Relaxed structures: Au8Ag3Al2

Films of Au8Ag3Al2 with (010) faces were cut to different thicknesses. Each has the bulk's composition, and bare surfaces. Indices refer to the conventional cell of the ordered crystal (Cmmm). The in-plane lattice was held at the bulk's, and all atoms relaxed.

Au8Ag3Al2 (Cmmm), relaxed in PBEsol:
{"group": "Cmmm", "cell": {"a": 7.309, "b": 15.106, "c": 4.211}, "sites": [["Ag", "2a", 0, 0, 0], ["Ag", "4h", 0.2039, 0.5, 0.5], ["Al", "4i", 0, 0.2369, 0], ["Au", "4j", 0, 0.1357, 0.5], ["Au", "4j", 0, 0.3361, 0.5], ["Au", "8p", 0.2299, 0.3722, 0]]}

The (010) surface of Au8Ag3Al2 (Cmmm), 7.5 Å film, relaxed in r2SCAN:
13
Lattice="4.2139 0 0 0 7.4924 0 0 0 19.9361" pbc="T T F"
Al 0 3.746 6.522
Au 2.107 0 7.781
Au 0 1.665 7.903
Au 2.107 3.746 7.855
Au 0 5.828 7.903
Ag 2.107 1.753 9.968
Ag 0 3.746 9.968
Ag 2.107 5.74 9.968
Au 0 1.665 12.033
Au 0 5.828 12.033
Au 2.107 3.746 12.081
Au 2.107 0 12.155
Al 0 3.746 13.414

The (010) surface of Au8Ag3Al2 (Cmmm), 7.5 Å film, relaxed in PBEsol:
13
Lattice="4.2733 0 0 0 7.2062 0 0 0 19.9361" pbc="T T F"
Al 0 3.603 6.528
Au 2.137 0 7.77
Au 2.137 3.603 7.862
Au 0 1.576 7.959
Au 0 5.631 7.959
Ag 2.137 1.681 9.968
Ag 0 3.603 9.968
Ag 2.137 5.525 9.968
Au 0 1.576 11.977
Au 0 5.631 11.977
Au 2.137 3.603 12.074
Au 2.137 0 12.166
Al 0 3.603 13.408

The (010) surface of Au8Ag3Al2 (Cmmm), 14.9 Å film, relaxed in r2SCAN:
26
Lattice="4.2139 0 0 0 7.4924 0 0 0 27.394" pbc="T T F"
Al 0 3.746 6.479
Au 2.107 0 7.622
Au 2.107 3.746 7.826
Au 0 1.661 7.857
Au 0 5.831 7.857
Ag 2.107 1.636 9.909
Ag 0 3.746 9.872
Ag 2.107 5.856 9.909
Au 0 1.778 11.903
Au 0 5.715 11.903
Au 2.107 3.746 12.025
Au 2.107 0 12.291
Al 0 3.746 13.563
Al 0 0 13.831
Au 2.107 3.746 15.103
Au 2.107 0 15.369
Au 0 1.969 15.491
Au 0 5.524 15.491
Ag 0 0 17.522
Ag 2.107 2.11 17.485
Ag 2.107 5.382 17.485
Au 0 2.085 19.537
Au 0 5.407 19.537
Au 2.107 0 19.568
Au 2.107 3.746 19.772
Al 0 0 20.915

The (010) surface of Au8Ag3Al2 (Cmmm), 14.9 Å film, relaxed in PBEsol:
26
Lattice="4.2733 0 0 0 7.2062 0 0 0 27.394" pbc="T T F"
Al 0 3.603 6.548
Au 2.137 0 7.639
Au 2.137 3.603 7.892
Au 0 1.56 7.963
Au 0 5.646 7.963
Ag 0 3.603 9.893
Ag 2.137 1.552 9.952
Ag 2.137 5.654 9.952
Au 0 1.652 11.846
Au 0 5.554 11.846
Au 2.137 3.603 12.026
Au 2.137 0 12.382
Al 0 3.603 13.51
Al 0 0 13.884
Au 2.137 3.603 15.012
Au 2.137 0 15.368
Au 0 1.951 15.548
Au 0 5.255 15.548
Ag 2.137 2.051 17.442
Ag 2.137 5.155 17.442
Ag 0 0 17.501
Au 0 2.043 19.431
Au 0 5.163 19.431
Au 2.137 0 19.502
Au 2.137 3.603 19.755
Al 0 0 20.846

The (010) surface of Au8Ag3Al2 (Cmmm), 22.4 Å film, relaxed in r2SCAN:
39
Lattice="4.2139 0 0 0 7.4924 0 0 0 34.8519" pbc="T T F"
Al 0 3.746 6.42
Au 2.107 0 7.557
Au 0 1.661 7.801
Au 2.107 3.746 7.771
Au 0 5.832 7.801
Ag 2.107 1.627 9.849
Ag 0 3.746 9.807
Ag 2.107 5.866 9.849
Au 0 1.775 11.838
Au 0 5.717 11.838
Au 2.107 3.746 11.944
Au 2.107 0 12.233
Al 0 3.746 13.49
Al 0 0 13.773
Au 2.107 3.746 15.014
Au 2.107 0 15.315
Au 0 1.973 15.423
Au 0 5.52 15.423
Ag 0 0 17.426
Ag 2.107 2.173 17.426
Ag 2.107 5.319 17.426
Au 0 1.973 19.429
Au 0 5.52 19.429
Au 2.107 0 19.537
Au 2.107 3.746 19.838
Al 0 0 21.079
Al 0 3.746 21.362
Au 2.107 0 22.619
Au 2.107 3.746 22.908
Au 0 1.775 23.014
Au 0 5.717 23.014
Ag 2.107 1.627 25.003
Ag 0 3.746 25.045
Ag 2.107 5.866 25.003
Au 0 1.661 27.051
Au 2.107 3.746 27.08
Au 0 5.832 27.051
Au 2.107 0 27.295
Al 0 3.746 28.432

The (010) surface of Au8Ag3Al2 (Cmmm), 22.4 Å film, relaxed in PBEsol:
39
Lattice="4.2733 0 0 0 7.2062 0 0 0 34.8519" pbc="T T F"
Al 0 3.603 6.554
Au 2.137 0 7.613
Au 2.137 3.603 7.908
Au 0 1.555 7.964
Au 0 5.651 7.964
Ag 2.137 1.524 9.945
Ag 0 3.603 9.887
Ag 2.137 5.682 9.945
Au 0 1.63 11.828
Au 0 5.577 11.828
Au 2.137 3.603 11.97
Au 2.137 0 12.411
Al 0 3.603 13.453
Al 0 0 13.912
Au 2.137 3.603 14.916
Au 2.137 0 15.38
Au 0 1.991 15.549
Au 0 5.215 15.549
Ag 0 0 17.426
Ag 2.137 2.129 17.426
Ag 2.137 5.077 17.426
Au 0 1.991 19.303
Au 0 5.215 19.303
Au 2.137 0 19.472
Au 2.137 3.603 19.936
Al 0 0 20.94
Al 0 3.603 21.399
Au 2.137 0 22.441
Au 2.137 3.603 22.882
Au 0 1.63 23.024
Au 0 5.577 23.024
Ag 2.137 1.524 24.907
Ag 2.137 5.682 24.907
Ag 0 3.603 24.965
Au 0 1.555 26.888
Au 2.137 3.603 26.944
Au 0 5.651 26.888
Au 2.137 0 27.239
Al 0 3.603 28.298
